Crystal record: Gd2Ir12Sb7 (P-6)

The starting structure is that of Eu2Co12P7 (Pm), with Eu replaced by Gd, Co replaced by Ir, and P replaced by Sb.

Method
VASP relaxed the atoms and the lattice in PBE+U, with PBE PAW potentials (Sb, Gd, Ir), a 520 eV cutoff, Gaussian smearing of 0.1 eV, U = 6 eV on Gd f and 3×7×3 k-points along the computed cell's own vectors. The spins are collinear and spin–orbit coupling is left out, so no moment has an orbital part. An atom's moment is the part within a sphere round it, so the atoms' moments needn't add up to the cell's. In a test, a search of spin orders like the one below ended with antiparallel spins for three in four known antiferromagnets, and with parallel ones for seven in eight ferromagnets.

Computing times, on virtual CPUs of a shared server
Method | k-points | Work | Runs | Total CPU time
PBE+U (VASP) | 3×7×3 | 1 cell of 21 atoms, relaxed | 6 | 6 h
A total includes any relaxation, mostly from another method's geometry, and further runs for band edges, spin states, other properties or references, whose cells and meshes can differ.

A machine-learned potential finds that the relaxed structure, once disturbed, distorts and gains about 16 meV per atom or more. The PBE+U formation energy is against the pure elements, each relaxed by the same method, and has no fitted corrections. In a test on known compounds, such values lay typically 0.05 eV per atom from measured enthalpies, and over 0.18 in one case of ten. It doesn't show whether the crystal is stable against other compounds.

Structure
The crystal is hexagonal, P-6 (No. 174), with a = 10.568 Å, c = 4.128 Å. These and the sites are of the conventional cell, and the computed one has 21 atoms.

Element | Site | Position | Spin moment in PBE+U (μB)
Sb | 3j | 0.1199, 0.4152, 0 | 0.00
Sb | 3k | 0.3988, 0.2871, 1/2 | 0.00
Sb | 1a | 0, 0, 0 | 0.00
Gd | 1e | 2/3, 1/3, 0 | 6.89
Gd | 1d | 1/3, 2/3, 1/2 | 6.90
Ir | 3j | 0.0651, 0.6246, 0 | −0.02
Ir | 3j | 0.2785, 0.1141, 0 | −0.01
Ir | 3k | 0.4517, 0.0679, 1/2 | −0.03
Ir | 3k | 0.1371, 0.2678, 1/2 | −0.02

Results
Net spin moment of the 21-atom cell: PBE+U gives 14.09 μB
Formation energy: PBE+U gives −0.141 eV/atom
Volume: PBE+U gives 19.01 Å³ per atom

In PBE+U the state given has parallel spins, and no gap or one of under 0.1 eV. Its spins started with sizes of 7 μB on Gd. The crystal was first relaxed from a start with parallel spins, and one other pattern of signs was then tried at that geometry. The first state is the one given. The other had antiparallel spins that cancel, and lay within 1 meV per atom of Gd of it, above or below. So small a difference leaves the true order open. The relaxation kept the symmetry of the atoms and their starting spins. Any distortions of under 0.02 Å were then averaged out. The crystal started in the space group Pm and ended in P-6.